Relaxed structures: Pb2GeO4

In Pb2GeO4, every Pb atom was replaced by Sr, Cd or Ba. Each began in the structure of Pb2GeO4, and the atoms and the lattice relaxed within its symmetry.

Pb2GeO4 (I4/mmm), unstable to distortion according to a learned potential, relaxed in r2SCAN (VASP):
{"group": "I4/mmm", "cell": {"a": 3.859, "c": 12.823}, "sites": [["Ge", "2a", 0, 0, 0], ["O", "4c", 0, 0.5, 0], ["O", "4e", 0, 0, 0.1462], ["Pb", "4e", 0, 0, 0.3547]]}

Pb2GeO4 (I4/mmm), unstable to distortion according to a learned potential, relaxed in BEEF-vdW (VASP):
{"group": "I4/mmm", "cell": {"a": 3.935, "c": 12.945}, "sites": [["Ge", "2a", 0, 0, 0], ["O", "4c", 0, 0.5, 0], ["O", "4e", 0, 0, 0.1465], ["Pb", "4e", 0, 0, 0.3556]]}

Pb2GeO4 (I4/mmm), unstable to distortion according to a learned potential, relaxed in vdW-DF-C09 (SIESTA):
{"group": "I4/mmm", "cell": {"a": 3.893, "c": 12.758}, "sites": [["Ge", "2a", 0, 0, 0], ["O", "4c", 0, 0.5, 0], ["O", "4e", 0, 0, 0.1498], ["Pb", "4e", 0, 0, 0.3547]]}

Sr2GeO4 (I4/mmm), relaxed in r2SCAN (VASP):
{"group": "I4/mmm", "cell": {"a": 3.84, "c": 12.378}, "sites": [["Ge", "2a", 0, 0, 0], ["O", "4c", 0, 0.5, 0], ["O", "4e", 0, 0, 0.1537], ["Sr", "4e", 0, 0, 0.3556]]}

Sr2GeO4 (I4/mmm), relaxed in BEEF-vdW (VASP):
{"group": "I4/mmm", "cell": {"a": 3.904, "c": 12.491}, "sites": [["Ge", "2a", 0, 0, 0], ["O", "4c", 0, 0.5, 0], ["O", "4e", 0, 0, 0.1542], ["Sr", "4e", 0, 0, 0.3562]]}

Sr2GeO4 (I4/mmm), relaxed in vdW-DF-C09 (SIESTA):
{"group": "I4/mmm", "cell": {"a": 3.859, "c": 12.346}, "sites": [["Ge", "2a", 0, 0, 0], ["O", "4c", 0, 0.5, 0], ["O", "4e", 0, 0, 0.1564], ["Sr", "4e", 0, 0, 0.3557]]}

Cd2GeO4 (I4/mmm), unstable to distortion according to a learned potential, relaxed in PBEsol (GPAW) (doubtful: two programs disagree under PBEsol):
{"group": "I4/mmm", "cell": {"a": 3.734, "c": 11.543}, "sites": [["Cd", "4e", 0, 0, 0.3508], ["Ge", "2a", 0, 0, 0], ["O", "4c", 0, 0.5, 0], ["O", "4e", 0, 0, 0.1641]]}

Cd2GeO4 (I4/mmm), unstable to distortion according to a learned potential, relaxed in BEEF-vdW (VASP):
{"group": "I4/mmm", "cell": {"a": 3.778, "c": 11.874}, "sites": [["Cd", "4e", 0, 0, 0.35], ["Ge", "2a", 0, 0, 0], ["O", "4c", 0, 0.5, 0], ["O", "4e", 0, 0, 0.162]]}

Cd2GeO4 (I4/mmm), unstable to distortion according to a learned potential, relaxed in vdW-DF-C09 (SIESTA):
{"group": "I4/mmm", "cell": {"a": 3.735, "c": 11.737}, "sites": [["Cd", "4e", 0, 0, 0.3507], ["Ge", "2a", 0, 0, 0], ["O", "4c", 0, 0.5, 0], ["O", "4e", 0, 0, 0.1638]]}

Ba2GeO4 (I4/mmm), relaxed in BEEF-vdW (VASP):
{"group": "I4/mmm", "cell": {"a": 4.059, "c": 13.154}, "sites": [["Ba", "4e", 0, 0, 0.3571], ["Ge", "2a", 0, 0, 0], ["O", "4c", 0, 0.5, 0], ["O", "4e", 0, 0, 0.1447]]}

Ba2GeO4 (I4/mmm), relaxed in vdW-DF-C09 (SIESTA):
{"group": "I4/mmm", "cell": {"a": 4.013, "c": 12.977}, "sites": [["Ba", "4e", 0, 0, 0.3561], ["Ge", "2a", 0, 0, 0], ["O", "4c", 0, 0.5, 0], ["O", "4e", 0, 0, 0.1474]]}

Cd2GeO4 (I4/mmm), held on the lattice of Pb2GeO4, relaxed in r2SCAN (VASP):
{"group": "I4/mmm", "cell": {"a": 3.858, "c": 12.825}, "sites": [["Cd", "4e", 0, 0, 0.3543], ["Ge", "2a", 0, 0, 0], ["O", "4c", 0, 0.5, 0], ["O", "4e", 0, 0, 0.1538]]}

Cd2GeO4 (I4/mmm), held on the lattice of Pb2GeO4, relaxed in PBEsol (GPAW):
{"group": "I4/mmm", "cell": {"a": 3.86, "c": 12.662}, "sites": [["Cd", "4e", 0, 0, 0.352], ["Ge", "2a", 0, 0, 0], ["O", "4c", 0, 0.5, 0], ["O", "4e", 0, 0, 0.1565]]}

Cd2GeO4 (I4/mmm), held on the lattice of Pb2GeO4, relaxed in BEEF-vdW (VASP):
{"group": "I4/mmm", "cell": {"a": 3.935, "c": 12.948}, "sites": [["Cd", "4e", 0, 0, 0.3559], ["Ge", "2a", 0, 0, 0], ["O", "4c", 0, 0.5, 0], ["O", "4e", 0, 0, 0.1532]]}

Cd2GeO4 (I4/mmm), held on the lattice of Pb2GeO4, relaxed in vdW-DF-C09 (SIESTA):
{"group": "I4/mmm", "cell": {"a": 3.893, "c": 12.758}, "sites": [["Cd", "4e", 0, 0, 0.353], ["Ge", "2a", 0, 0, 0], ["O", "4c", 0, 0.5, 0], ["O", "4e", 0, 0, 0.1573]]}
